Relaxed structures: Ti3O

In Ti3O, every Ti atom was replaced by Sn or Hf. Each began in the structure of Ti3O, and the atoms and the lattice relaxed within its symmetry.

Sn3O (P312), unstable to distortion according to a learned potential, relaxed in PBEsol (VASP):
{"group": "P312", "cell": {"a": 6.142, "c": 16.388}, "sites": [["O", "1b", 0, 0, 0.5], ["O", "1d", "1/3", "2/3", 0.5], ["O", "2h", "1/3", "2/3", 0.0868], ["O", "2i", "2/3", "1/3", 0.1043], ["Sn", "6l", 0.0013, 0.3037, 0.9031], ["Sn", "6l", 0.0675, 0.334, 0.2678], ["Sn", "6l", 0.356, 0.0221, 0.5808]]}

Hf3O (P312), relaxed in PBEsol (VASP):
{"group": "P312", "cell": {"a": 5.523, "c": 15.148}, "sites": [["Hf", "6l", 0.0019, 0.3329, 0.5866], ["Hf", "6l", 0.3351, 0.0004, 0.2538], ["Hf", "6l", 0.3354, 0.0002, 0.9194], ["O", "1b", 0, 0, 0.5], ["O", "1d", "1/3", "2/3", 0.5], ["O", "2h", "1/3", "2/3", 0.167], ["O", "2i", "2/3", "1/3", 0.1672]]}

Hf3O (P312), held on the lattice of Ti3O, relaxed in PBEsol (VASP):
{"group": "P312", "cell": {"a": 5.096, "c": 14.096}, "sites": [["Hf", "6l", 0.0007, 0.3272, 0.2546], ["Hf", "6l", 0.3296, 0.0003, 0.9202], ["Hf", "6l", 0.3397, 0.0058, 0.5872], ["O", "1b", 0, 0, 0.5], ["O", "1d", "1/3", "2/3", 0.5], ["O", "2h", "1/3", "2/3", 0.1672], ["O", "2i", "2/3", "1/3", 0.1677]]}
